Relaxed structures: Pb2SnS2Te

In Pb2SnS2Te, every Pb atom was replaced by Ge or Cd. Each began in the structure of Pb2SnS2Te, and the atoms and the lattice relaxed within its symmetry.

Pb2SnS2Te (P3m1), relaxed in r2SCAN (our DFT code):
{"group": "P3m1", "cell": {"a": 4.32, "c": 10.596}, "sites": [["Pb", "1a", 0, 0, 0.0088], ["Pb", "1c", "2/3", "1/3", 0.6918], ["S", "1b", "1/3", "2/3", 0.8387], ["S", "1c", "2/3", "1/3", 0.1573], ["Sn", "1b", "1/3", "2/3", 0.3149], ["Te", "1a", 0, 0, 0.4886]]}

Pb2SnS2Te (P3m1), relaxed in LDA (GPAW):
{"group": "P3m1", "cell": {"a": 4.217, "c": 10.295}, "sites": [["Pb", "1a", 0, 0, 0.0022], ["Pb", "1c", "2/3", "1/3", 0.6859], ["S", "1b", "1/3", "2/3", 0.8462], ["S", "1c", "2/3", "1/3", 0.1649], ["Sn", "1b", "1/3", "2/3", 0.3079], ["Te", "1a", 0, 0, 0.4929]]}

Pb2SnS2Te (P3m1), relaxed in r2SCAN+SOC (our DFT code):
{"group": "P3m1", "cell": {"a": 4.311, "c": 10.58}, "sites": [["Pb", "1a", 0, 0, 0.0087], ["Pb", "1c", "2/3", "1/3", 0.6922], ["S", "1b", "1/3", "2/3", 0.8389], ["S", "1c", "2/3", "1/3", 0.1581], ["Sn", "1b", "1/3", "2/3", 0.3144], ["Te", "1a", 0, 0, 0.4878]]}

Ge2SnS2Te (P3m1), relaxed in r2SCAN (our DFT code):
{"group": "P3m1", "cell": {"a": 4.001, "c": 10.843}, "sites": [["Ge", "1a", 0, 0, 0.9724], ["Ge", "1c", "2/3", "1/3", 0.6737], ["S", "1b", "1/3", "2/3", 0.8668], ["S", "1c", "2/3", "1/3", 0.1643], ["Sn", "1b", "1/3", "2/3", 0.2908], ["Te", "1a", 0, 0, 0.532]]}

Ge2SnS2Te (P3m1), relaxed in r2SCAN+SOC (our DFT code):
{"group": "P3m1", "cell": {"a": 4.0, "c": 10.862}, "sites": [["Ge", "1a", 0, 0, 0.9723], ["Ge", "1c", "2/3", "1/3", 0.6738], ["S", "1b", "1/3", "2/3", 0.8671], ["S", "1c", "2/3", "1/3", 0.1642], ["Sn", "1b", "1/3", "2/3", 0.2904], ["Te", "1a", 0, 0, 0.5323]]}

Cd2SnS2Te (P3m1), unstable to distortion according to a learned potential, relaxed in LDA (GPAW):
{"group": "P3m1", "cell": {"a": 3.992, "c": 9.735}, "sites": [["Cd", "1a", 0, 0, 0.9981], ["Cd", "1c", "2/3", "1/3", 0.7001], ["S", "1b", "1/3", "2/3", 0.8414], ["S", "1c", "2/3", "1/3", 0.139], ["Sn", "1b", "1/3", "2/3", 0.3113], ["Te", "1a", 0, 0, 0.5101]]}

Cd2SnS2Te (P3m1), unstable to distortion according to a learned potential, relaxed in r2SCAN+SOC (our DFT code):
{"group": "P3m1", "cell": {"a": 4.086, "c": 10.017}, "sites": [["Cd", "1a", 0, 0, 0.0011], ["Cd", "1c", "2/3", "1/3", 0.702], ["S", "1b", "1/3", "2/3", 0.839], ["S", "1c", "2/3", "1/3", 0.1365], ["Sn", "1b", "1/3", "2/3", 0.3133], ["Te", "1a", 0, 0, 0.5081]]}

Cd2SnS2Te (P3m1), held on the lattice of Pb2SnS2Te, relaxed in r2SCAN (our DFT code):
{"group": "P3m1", "cell": {"a": 4.32, "c": 10.615}, "sites": [["Cd", "1a", 0, 0, 0.0419], ["Cd", "1c", "2/3", "1/3", 0.759], ["S", "1b", "1/3", "2/3", 0.7989], ["S", "1c", "2/3", "1/3", 0.0863], ["Sn", "1b", "1/3", "2/3", 0.3304], ["Te", "1a", 0, 0, 0.4836]]}

Cd2SnS2Te (P3m1), held on the lattice of Pb2SnS2Te, relaxed in PBEsol (our DFT code):
{"group": "P3m1", "cell": {"a": 4.265, "c": 10.419}, "sites": [["Cd", "1a", 0, 0, 0.039], ["Cd", "1c", "2/3", "1/3", 0.7387], ["S", "1b", "1/3", "2/3", 0.805], ["S", "1c", "2/3", "1/3", 0.1037], ["Sn", "1b", "1/3", "2/3", 0.3257], ["Te", "1a", 0, 0, 0.4878]]}

Cd2SnS2Te (P3m1), held on the lattice of Pb2SnS2Te, relaxed in r2SCAN+SOC (our DFT code):
{"group": "P3m1", "cell": {"a": 4.311, "c": 10.617}, "sites": [["Cd", "1a", 0, 0, 0.0416], ["Cd", "1c", "2/3", "1/3", 0.7571], ["S", "1b", "1/3", "2/3", 0.7993], ["S", "1c", "2/3", "1/3", 0.0874], ["Sn", "1b", "1/3", "2/3", 0.3304], ["Te", "1a", 0, 0, 0.4842]]}
